AgZn2InS4 (I-42m)

This crystal was built from AgCd2InTe4 (I-42m) by replacing Cd by Zn, then replacing Te by S.

How was it computed?
Structure relaxed by PBEsol in the program VASP. Also run on that structure: the hybrid HSE06@PBE (GPAW). Relaxed separately: the machine-learned potential SevenNet-0.

Computing times, on virtual CPUs of a shared server
Method | k-points | One run
PBEsol (VASP) | 6×6×6 | not given
HSE06@PBE (GPAW) | 3×3×3 | 2.8 min on 2 CPUs
SevenNet-0 | n/a | 1.2 s on 1 CPU
One run is the wall time to compute the 8-atom cell from scratch, at fixed geometry with those k-points, plus any analysis of its bands, orbitals and charges, which differs between methods.

The formation energy's elemental references include the S8 molecule.

What does the calculation predict?
Property | Method and value
Band gap (eV) | PBEsol gives 0.99, HSE06@PBE gives 2.16
Formation energy (eV/atom) | PBEsol gives −0.609, SevenNet-0 gives −0.605
Volume per atom (Å³) | PBEsol gives 21.41, SevenNet-0 gives 22.62
Bulk modulus (GPa) | SevenNet-0 gives 60
Harmonic-mean electron mass (m_e) | PBEsol gives 0.127
Harmonic-mean hole mass (m_e) | PBEsol gives 0.31

In PBEsol the gap is direct; the valence edge is mainly S p and Ag d; the conduction edge is mainly S s and Zn s.

What is known of its stability?
At 0 K, SevenNet-0 finds no imaginary vibration in a supercell of 64 atoms.

Where are the atoms?
The crystal is tetragonal (I-42m). Its primitive cell in fractional coordinates:
a, b, c = 6.818, 6.818, 6.818 Å; α, β, γ = 132.04°, 132.04°, 70.16°
Ag 0 0 0
Zn 0.75 0.25 0.5
Zn 0.25 0.75 0.5
In 0.5 0.5 0
S 0.1158 0.1158 0.5029
S 0.8842 0.3871 0
S 0.6129 0.6129 0.4971
S 0.3871 0.8842 0

Zn has 4 S at 2.34 Å; In has 4 S at 2.47 Å; Ag has 4 S at 2.48 Å.